Relaxed structures: LaP

In LaP, a fraction x of the P atoms was replaced by As. Every composition used one cell of 8 atoms with 4 of these sites, and the atoms and the lattice relaxed.

La4AsP3 (Pm-3m), relaxed in LDA (Quantum ESPRESSO):
{"group": "Pm-3m", "cell": {"a": 5.972}, "sites": [["As", "1b", 0.5, 0.5, 0.5], ["La", "1a", 0, 0, 0], ["La", "3c", 0, 0.5, 0.5], ["P", "3d", 0, 0, 0.5]]}

La2AsP (P4/mmm), relaxed in LDA (Quantum ESPRESSO):
{"group": "P4/mmm", "cell": {"a": 4.246, "c": 6.005}, "sites": [["As", "1b", 0, 0, 0.5], ["La", "1a", 0, 0, 0], ["La", "1d", 0.5, 0.5, 0.5], ["P", "1c", 0.5, 0.5, 0]]}

La4As3P (Pm-3m), relaxed in LDA (Quantum ESPRESSO):
{"group": "Pm-3m", "cell": {"a": 6.036}, "sites": [["As", "3c", 0, 0.5, 0.5], ["La", "1b", 0.5, 0.5, 0.5], ["La", "3d", 0, 0, 0.5], ["P", "1a", 0, 0, 0]]}
